Relaxed structures: TiVCu3In3

In TiVCu3In3, every In atom was replaced by Mg, Cd or Pb. Each began in the structure of TiVCu3In3, and the atoms and the lattice relaxed within its symmetry.

TiVCu3Cd3 (P4mm), held on the lattice of TiVCu3In3, spin-polarized, relaxed in PBEsol (GPAW) (doubtful):
{"group": "P4mm", "cell": {"a": 4.249, "c": 7.068}, "sites": [["Cd", "1b", 0.5, 0.5, 0.9631], ["Cd", "2c", 0, 0.5, 0.2719], ["Cu", "1b", 0.5, 0.5, 0.5358], ["Cu", "2c", 0, 0.5, 0.7266], ["Ti", "1a", 0, 0, 0.9594], ["V", "1a", 0, 0, 0.5449]]}
